Relaxed structures: InGaS2

Films of InGaS2 with (100) faces were cut to different thicknesses. Each has the bulk's composition, and bare surfaces. Indices refer to the conventional cell of the ordered crystal (Pmn21). The in-plane lattice was held at the bulk's, and all atoms relaxed.

The (100) surface of InGaS2 (Pmn21), 3.8 Å film, relaxed in PBEsol (GPAW):
8
Lattice="10.2047 0 0 0 4.3577 0 0 0 14.8986" pbc="T T F"
S 9.866 2.179 6.003
S 5.476 2.179 6.15
Ga 6.279 0 7.04
In 8.883 0 7.001
In 1.321 2.179 7.898
Ga 3.925 2.179 7.859
S 4.729 0 8.749
S 0.339 0 8.895

The (100) surface of InGaS2 (Pmn21), 5.7 Å film, relaxed in PBEsol (GPAW):
12
Lattice="10.2047 0 0 0 4.3577 0 0 0 16.7972" pbc="T T F"
S 9.186 2.335 6.33
S 6.048 1.834 6.381
In 1.31 2.202 6.728
Ga 3.957 2.359 6.834
S 1.037 0.059 8.399
Ga 6.425 0.681 8.399
In 8.719 3.759 8.399
S 4.165 4.189 8.399
Ga 3.957 2.359 9.963
In 1.31 2.202 10.07
S 6.048 1.834 10.416
S 9.186 2.335 10.467

The (100) surface of InGaS2 (Pmn21), 7.6 Å film, relaxed in PBEsol (GPAW):
16
Lattice="10.2047 0 0 0 4.3577 0 0 0 18.6958" pbc="T T F"
S 8.641 2.058 5.625
S 4.539 1.976 6.205
In 7.646 4.138 6.654
In 0.265 2.111 7.435
Ga 2.849 2.503 7.546
Ga 5.471 0.587 7.763
S 9.515 4.299 8.345
S 3.682 4.116 9.079
S 6.523 1.938 9.617
S 0.69 2.12 10.351
Ga 4.734 2.766 10.932
Ga 7.356 0.324 11.15
In 9.94 4.29 11.261
In 2.558 1.959 12.042
S 5.665 4.155 12.491
S 1.564 4.237 13.071
